Relaxed structures: Ba2ScSbO6

One point defect at a time was put into Ba2ScSbO6: O vacancy (next to 2 Sb); O interstitial. The perfect cell has 40 atoms. Its lattice was held, and the atoms relaxed.

Ba2ScSbO6 (P4/mmm), relaxed in PBE:
{"group": "P4/mmm", "cell": {"a": 4.156, "c": 8.33}, "sites": [["Ba", "2g", 0, 0, 0.231], ["O", "2e", 0, 0.5, 0.5], ["O", "2f", 0, 0.5, 0], ["O", "2h", 0.5, 0.5, 0.2661], ["Sb", "1d", 0.5, 0.5, 0.5], ["Sc", "1c", 0.5, 0.5, 0]]}

A neutral O vacancy (next to 2 Sb) in Ba2ScSbO6 (P4/mmm), 40-atom cell, relaxed in PBE:
{"group": "Imm2", "cell": {"a": 8.312, "b": 16.659, "c": 8.312}, "sites": [["Ba", "8e", 0.2442, 0.1368, 0.245], ["Ba", "8e", 0.2477, 0.135, 0.7491], ["O", "2a", 0, 0, 0.246], ["O", "2a", 0, 0, 0.7407], ["O", "2b", 0, 0.5, 0.2544], ["O", "4c", 0.2405, 0, 0.9956], ["O", "4c", 0.2449, 0.5, 0.9878], ["O", "4d", 0, 0.1164, 0.4931], ["O", "4d", 0, 0.119, 0.9931], ["O", "4d", 0, 0.249, 0.7445], ["O", "4d", 0, 0.2492, 0.2422], ["O", "4d", 0, 0.3773, 0.4859], ["O", "4d", 0, 0.3862, 0.975], ["O", "8e", 0.2491, 0.2531, 0.994], ["Sb", "2a", 0, 0, 0.4937], ["Sb", "2a", 0, 0, 0.9946], ["Sb", "2b", 0, 0.5, 0.0194], ["Sb", "2b", 0, 0.5, 0.5178], ["Sc", "4d", 0, 0.2489, 0.9932], ["Sc", "4d", 0, 0.2524, 0.4952]]}

A neutral O interstitial in Ba2ScSbO6 (P4/mmm), 40-atom cell, relaxed in PBE:
41
Lattice="-5.8777 3.3935 -4.7991 -5.8777 -3.3935 4.7991 5.8777 6.801 4.8091" pbc="T T T"
Sc -2.951 1.732 -2.373
Ba -5.921 3.232 -1.26
O -4.433 0.86 -1.202
O -1.493 0.856 -1.168
O -3.003 3.523 -1.158
Sb -3.024 5.165 -0.107
Sc -0.005 0.025 0.033
O -1.17 4.707 0.528
Ba -8.796 1.548 1.048
Ba -2.99 1.531 1.127
O -2.988 6.691 1.108
O -4.347 4.215 1.228
O -1.464 9.331 1.226
O -5.884 1.793 1.279
O 0.065 1.76 1.324
O 1.549 4.147 1.324
Ba 0.043 6.999 1.317
O -1.639 3.894 1.67
Sb -5.911 3.402 2.385
Sc -2.95 8.443 2.373
Sb 0.081 3.319 2.503
O -7.622 2.726 3.348
Ba -5.832 -0.186 3.433
O -5.889 4.989 3.523
O 0.05 4.964 3.559
O -1.493 7.612 3.608
O -2.982 0.086 3.69
O -4.516 2.502 3.673
O -1.504 2.513 3.65
Ba -2.988 5.208 3.725
Ba 2.957 5.279 3.688
O 1.285 2.459 3.762
Sb -2.953 1.682 4.818
Sc -0.006 6.745 4.782
O -1.379 0.902 5.905
O -2.977 3.27 5.957
O -4.399 5.933 5.983
O -1.463 5.923 6.015
O 1.478 5.956 5.999
Ba -0.045 3.503 6.131
O 1.445 4.241 8.388
